Relaxed structures: AgZn2GaO4

The Zn and Ga atoms of AgZn2GaO4 were arranged in different patterns on the sites that they share. All patterns used one cell of 16 atoms with 6 of these sites, and the atoms and the lattice relaxed.

AgZn2GaO4 (Fmm2), relaxed in r2SCAN (VASP):
{"group": "Fmm2", "cell": {"a": 6.856, "b": 6.86, "c": 8.61}, "sites": [["Ag", "4a", 0, 0, 0.0005], ["Ga", "4a", 0, 0, 0.4998], ["O", "8c", 0, 0.2094, 0.6362], ["O", "8d", 0.2097, 0, 0.3636], ["Zn", "8b", 0.25, 0.25, 0.25]]}

AgZn2GaO4 (C2), relaxed in r2SCAN (VASP):
{"group": "C2", "cell": {"a": 6.548, "b": 9.46, "c": 4.63, "beta": 134.94}, "sites": [["Ag", "2a", 0, 0.9996, 0], ["Ga", "2b", 0, 0.2499, 0.5], ["O", "4c", 0.2065, 0.356, 0.436], ["O", "4c", 0.2297, 0.6441, 0.023], ["Zn", "2a", 0, 0.5001, 0], ["Zn", "2b", 0, 0.7501, 0.5]]}

AgZn2GaO4 (C2), relaxed in PBEsol (VASP) (doubtful: it relaxed to a cell whose proportions differ from the given one's by over 8%):
{"group": "C2", "cell": {"a": 6.529, "b": 9.447, "c": 4.617, "beta": 135.0}, "sites": [["Ag", "2a", 0, 0, 0], ["Ga", "2b", 0, 0.75, 0.5], ["O", "4c", 0.2086, 0.6432, 0.9776], ["O", "4c", 0.2309, 0.3568, 0.4395], ["Zn", "2a", 0, 0.5, 0], ["Zn", "2b", 0, 0.25, 0.5]]}

AgZn2GaO4 (Ama2), relaxed in PBEsol (VASP) (doubtful: it relaxed to a cell whose proportions differ from the given one's by over 8%):
{"group": "Ama2", "cell": {"a": 6.491, "b": 6.531, "c": 9.524}, "sites": [["Ag", "4b", 0.25, 0.2556, 0.7488], ["Ga", "4a", 0, 0, 0.997], ["O", "4b", 0.25, 0.0336, 0.1019], ["O", "4b", 0.25, 0.4746, 0.1119], ["O", "8c", 0.0295, 0.261, 0.3937], ["Zn", "4a", 0, 0, 0.5025], ["Zn", "4b", 0.25, 0.2626, 0.2505]]}

AgZn2GaO4 (Aem2), relaxed in PBEsol (VASP) (doubtful: it relaxed to a cell whose proportions differ from the given one's by over 8%):
{"group": "Aem2", "cell": {"a": 6.561, "b": 6.462, "c": 9.498}, "sites": [["Ag", "4c", 0.2116, 0.25, 0.7482], ["Ga", "4b", 0.5, 0, 0.4992], ["O", "4c", 0.045, 0.25, 0.3925], ["O", "4c", 0.4826, 0.25, 0.3936], ["O", "8d", 0.2661, 0.0281, 0.1069], ["Zn", "4a", 0, 0, 0.003], ["Zn", "4c", 0.2562, 0.25, 0.2497]]}
